Relaxed structures: Lu2CdS4

In Lu2CdS4, every Lu atom was replaced by Sc, Y or La. Each began in the structure of Lu2CdS4, and the atoms and the lattice relaxed within its symmetry.

Lu2CdS4 (Fd-3m), relaxed in PBE (VASP):
{"group": "Fd-3m", "origin": 2, "cell": {"a": 11.113}, "sites": [["Cd", "8b", 0.125, 0.125, 0.625], ["Lu", "16c", 0, 0, 0], ["S", "32e", 0.0087, 0.0087, 0.2413]]}

Sc2CdS4 (Fd-3m), relaxed in PBE (VASP):
{"group": "Fd-3m", "origin": 2, "cell": {"a": 10.828}, "sites": [["Cd", "8b", 0.125, 0.125, 0.625], ["S", "32e", 0.0107, 0.0107, 0.2393], ["Sc", "16c", 0, 0, 0]]}

Y2CdS4 (Fd-3m), relaxed in PBE (VASP):
{"group": "Fd-3m", "origin": 2, "cell": {"a": 11.291}, "sites": [["Cd", "8b", 0.125, 0.125, 0.625], ["S", "32e", 0.0074, 0.0074, 0.2426], ["Y", "16c", 0, 0, 0]]}

La2CdS4 (Fd-3m), held on the lattice of Lu2CdS4, relaxed in PBE (VASP):
{"group": "Fd-3m", "origin": 2, "cell": {"a": 11.112}, "sites": [["Cd", "8b", 0.125, 0.125, 0.625], ["La", "16c", 0, 0, 0], ["S", "32e", 0.0018, 0.0018, 0.2482]]}
